K2Ti7Cr2O19 (C2/m)

The starting structure is that of Na2Ti9O19 (C2/m), with the Ti on one of its sites replaced by Cr, and Na replaced by K.

VASP relaxed the atoms and the lattice in PBE+U, with PBE PAW potentials (O, K_sv, Ti_pv, Cr_pv), a 520 eV cutoff, Gaussian smearing of 0.05 eV, U = 3.7 eV on Cr d and 6×6×2 k-points along the computed cell's own vectors. r2SCAN was run once at that geometry, with no U, from the same starting spins. Its potential for Cr has the 3p shell in the core. The spins are collinear and spin–orbit coupling is left out, so no moment has an orbital part. An atom's moment is the part within a sphere round it, so the atoms' moments needn't add up to the cell's. In a test, such moments on V to Ni lay typically 0.2 to 0.4 μB from measured ordered moments. In a test, a search of spin orders like the one below ended with antiparallel spins for three in four known antiferromagnets, and with parallel ones for seven in eight ferromagnets.

Computing times, on virtual CPUs of a shared Intel Xeon server
Method | k-points | Work | Runs | Total CPU time
PBE+U (VASP) | 6×6×2 | 1 cell of 30 atoms, relaxed | 4 | 9.1 h
r2SCAN (VASP) | 6×6×2 | 1 cell of 30 atoms, fixed geometry | 1 | 5.7 h
A total includes any relaxation, mostly from another method's geometry, and further runs for band edges, spin states, other properties or references, whose cells and meshes can differ.

The PBE+U formation energy is against the pure elements, each relaxed by the same method but with no U on Cr. It includes the fitted corrections of Wang et al. (2021) that the Materials Project uses: −0.687 eV for each O and −1.999 eV for each Cr. In a test on known compounds, such values lay typically 0.05 eV per atom from measured enthalpies, and over 0.18 in one case of ten. It doesn't show whether the crystal is stable against other compounds.

Property | Method and value
Net spin moment of the 30-atom cell | PBE+U gives 4.00 μB, r2SCAN gives 4.00 μB
Formation energy | PBE+U gives −2.973 eV/atom
Volume | PBE+U gives 12.23 Å³ per atom

In PBE+U the state given has parallel spins, and a gap at the computed k-points. Its spins started with sizes of 0.6 μB on Ti and 4 μB on Cr. The crystal was first relaxed from a start with parallel spins, and one other pattern of signs was then tried at that geometry. The first state is the one given. The other had antiparallel spins that cancel, and lay 8 meV per atom of Cr above it. So small a difference leaves the true order open. The relaxation kept the symmetry of the atoms and their starting spins. Any distortions of under 0.02 Å were then averaged out.

The crystal is monoclinic, C2/m (No. 12), with a = 12.645 Å, b = 3.812 Å, c = 15.697 Å, β = 104.1°. These and the sites are of the conventional cell, and the computed one has 30 atoms.

Element | Site | Position | Spin moment in PBE+U (μB) | Spin moment in r2SCAN (μB)
O | 4i | 0.2474, 0, 0.2702 | −0.01 | −0.01
O | 4i | 0.8609, 0, 0.0011 | −0.06 | −0.06
O | 4i | 0.0776, 0, 0.7491 | −0.04 | −0.03
O | 4i | 0.3576, 0, 0.1233 | −0.16 | −0.19
O | 4i | 0.0721, 0, 0.3994 | 0.00 | 0.00
O | 4i | 0.6284, 0, 0.2927 | 0.00 | 0.00
O | 4i | 0.1469, 0, 0.5920 | 0.00 | 0.00
O | 4i | 0.7295, 0, 0.1394 | −0.01 | 0.00
O | 2d | 0, 1/2, 1/2 | 0.00 | 0.00
O | 4i | 0.0501, 0, 0.1498 | −0.01 | 0.00
K | 4i | 0.3231, 0, 0.5342 | 0.00 | 0.00
Ti | 4i | 0.1834, 0, 0.1135 | 0.05 | 0.07
Ti | 4i | 0.0818, 0, 0.2843 | 0.01 | 0.01
Ti | 4i | 0.2109, 0, 0.7073 | 0.01 | 0.01
Ti | 2c | 0, 0, 1/2 | 0.00 | 0.00
Cr | 4i | 0.1140, 0, 0.8761 | 2.21 | 2.18